Relaxed structures: Au3Ag4In5

In Au3Ag4In5, one In atom in 15 (next to 4 Ag, 2 Au and 3 In) was replaced by Mg, Cd or Pb. All runs used one cell of 36 atoms, in which the atoms and the lattice relaxed.

Au3Ag4In5 (Cm), relaxed in PBEsol:
{"group": "Cm", "cell": {"a": 9.445, "b": 5.601, "c": 9.432, "beta": 108.7}, "sites": [["Ag", "4b", 0.0285, 0.2547, 0.5115], ["Ag", "4b", 0.4731, 0.2476, 0.9793], ["Au", "2a", 0.1946, 0, 0.8928], ["Au", "2a", 0.2617, 0.5, 0.1119], ["Au", "2a", 0.3976, 0.5, 0.6949], ["In", "2a", 0.0739, 0, 0.2647], ["In", "2a", 0.1594, 0.5, 0.8054], ["In", "2a", 0.2332, 0.5, 0.3893], ["In", "2a", 0.3125, 0, 0.6513], ["In", "2a", 0.364, 0, 0.2081]]}

Au3Ag4In5 (Cm), relaxed in HSE06:
{"group": "Cm", "cell": {"a": 9.541, "b": 5.713, "c": 9.602, "beta": 109.81}, "sites": [["Ag", "4b", 0.0301, 0.2545, 0.517], ["Ag", "4b", 0.4753, 0.2481, 0.9789], ["Au", "2a", 0.1911, 0, 0.8826], ["Au", "2a", 0.2678, 0.5, 0.1159], ["Au", "2a", 0.3882, 0.5, 0.6894], ["In", "2a", 0.0764, 0, 0.2719], ["In", "2a", 0.1634, 0.5, 0.8123], ["In", "2a", 0.227, 0.5, 0.3841], ["In", "2a", 0.3172, 0, 0.6515], ["In", "2a", 0.3582, 0, 0.2007]]}

Cd substituting for In (next to 4 Ag, 2 Au and 3 In) in Au3Ag4In5 (Cm), 1 in 15, relaxed in r2SCAN:
36
Lattice="1.6218 0 9.3699 9.3904 0 1.6253 4.6952 8.5378 0.8127" pbc="T T T"
Ag 4.58 1.41 0.942
Ag 4.524 4.275 0.954
Ag 4.511 7.094 0.971
Au 2.062 0 1.31
Ag 9.206 1.444 1.784
Ag 9.219 4.263 1.766
Ag 9.275 7.128 1.754
Au 6.706 2.869 2.284
In 6.513 5.736 2.843
In 6.565 0 2.854
Au 11.401 5.669 3.097
Au 4.14 2.848 3.505
In 11.208 2.802 3.655
In 3.465 0 3.775
Au 8.95 0 4.32
Au 8.835 5.69 4.317
In 8.23 2.819 4.651
Ag 5.703 1.392 5.38
Ag 5.742 4.296 5.362
In 12.925 5.719 5.464
Ag 5.633 7.09 5.532
In 3.094 2.855 6.107
Ag 10.437 4.241 6.174
Ag 10.399 7.145 6.193
Ag 10.328 1.448 6.345
Cd 7.77 0 6.892
In 7.789 5.683 6.92
In 1.975 0 6.994
In 6.591 2.84 7.726
In 4.776 0 8.014
In 4.619 5.695 8.12
In 11.286 5.698 8.539
Au 3.96 2.844 8.698
In 9.315 2.843 8.933
Au 8.699 0 9.498
Au 8.655 5.694 9.51

Cd substituting for In (next to 4 Ag, 2 Au and 3 In) in Au3Ag4In5 (Cm), 1 in 15, relaxed in PBEsol:
36
Lattice="1.5946 0 9.2597 9.316 0 1.5917 4.658 8.4119 0.7959" pbc="T T T"
Ag 4.507 1.388 0.935
Ag 4.47 4.214 0.925
Ag 4.444 6.99 0.948
Au 2.027 0 1.224
Ag 9.102 1.422 1.744
Ag 9.128 4.198 1.721
Ag 9.165 7.024 1.731
Au 6.654 2.833 2.158
In 6.485 0 2.843
In 6.429 5.65 2.862
Au 11.312 5.579 2.954
Au 4.154 2.82 3.441
In 3.408 0 3.714
In 11.087 2.761 3.658
Au 8.903 0 4.24
Au 8.812 5.592 4.237
In 8.115 2.779 4.572
Ag 5.654 1.373 5.325
Ag 5.684 4.236 5.342
In 12.773 5.633 5.368
Ag 5.602 6.987 5.459
In 3.111 2.81 6.033
Ag 10.342 4.176 6.138
Ag 10.312 7.039 6.121
Ag 10.26 1.425 6.255
Cd 7.735 0 6.783
In 7.769 5.602 6.829
In 1.94 0 6.944
In 6.542 2.781 7.673
In 4.76 0 7.873
In 4.636 5.6 7.954
In 11.2 5.631 8.469
Au 3.888 2.787 8.64
In 9.294 2.812 8.75
Au 8.569 0 9.392
Au 8.546 5.624 9.435

Cd substituting for In (next to 4 Ag, 2 Au and 3 In) in Au3Ag4In5 (Cm), 1 in 15, relaxed in HSE06:
36
Lattice="1.6617 0 9.3978 9.4175 0 1.6654 4.7088 8.5668 0.8327" pbc="T T T"
Ag 4.594 1.417 0.967
Ag 4.528 4.287 0.981
Ag 4.497 7.117 0.994
Au 2.063 0 1.262
Ag 9.206 1.45 1.827
Ag 9.237 4.279 1.814
Ag 9.303 7.149 1.8
Au 6.711 2.893 2.328
In 6.601 0 2.886
In 6.525 5.78 2.881
Au 11.42 5.674 3.161
Au 4.136 2.866 3.539
In 11.234 2.787 3.714
In 3.478 0 3.768
Au 9.006 0 4.369
Au 8.844 5.7 4.371
In 8.268 2.82 4.702
Ag 5.737 1.399 5.388
Ag 5.801 4.309 5.368
In 12.977 5.747 5.535
Ag 5.681 7.111 5.574
In 3.144 2.874 6.159
Ag 10.51 4.257 6.201
Ag 10.446 7.168 6.221
Ag 10.39 1.456 6.407
Cd 7.821 0 6.94
In 2.021 0 7.023
In 7.852 5.693 6.992
In 6.635 2.851 7.763
In 4.845 0 8.021
In 4.664 5.7 8.16
In 11.344 5.716 8.596
Au 4.002 2.832 8.755
In 9.373 2.867 8.993
Au 8.759 0 9.557
Au 8.711 5.735 9.588
